Computed properties of NbSiCSn (Pmm2)

This crystal was derived from GeSiCSn (Pmm2; itself made from SiGe by substitution) by replacing Ge by Pb, then replacing Pb by Nb.

VASP relaxed the cell in rev-vdW-DF2, with PBE PAW potentials (C, Si, Nb_sv, Sn_d), a 520 eV cutoff, Gaussian smearing of 0.1 eV.

Computing times, on virtual CPUs of a shared server
Method | k-points | One run
rev-vdW-DF2 (VASP) | 11×12×5 | not given
r2SCAN (GPAW) | 11×12×5 | 2 min on 8 CPUs
One run is the wall time to compute the 4-atom cell from scratch, at fixed geometry with those k-points, plus any analysis of its bands, orbitals and charges, which differs between methods.

A machine-learned potential finds that this structure, once disturbed, distorts and gains at least 55 meV per atom. The density of states is a broadened average over interpolated bands, and can be 20% or more from the value at the Fermi level itself. The formation energy's elemental references include diamond-cubic C. The Fermi velocity is from interpolated bands, which at times puts it 10 to 20% too low.

The crystal is orthorhombic (Pmm2). Its primitive cell in extended XYZ format, in Å:
4
Lattice="3.0954 0 0 0 2.9941 0 0 0 7.3207" pbc="T T T"
C 1.548 0 2.041
Si 1.548 1.497 3.114
Nb 0 1.497 5.327
Sn 0 0 0.499

Method | Formation energy (eV/atom) | Volume per atom (Å³) | Density of states at E_F (states/eV per atom) | Mean Fermi velocity (10⁵ m/s)
rev-vdW-DF2 | 0.478 | 16.96 | 0.63 | 3.3

It has no band gap in rev-vdW-DF2.

In rev-vdW-DF2 it is unstable against its elements.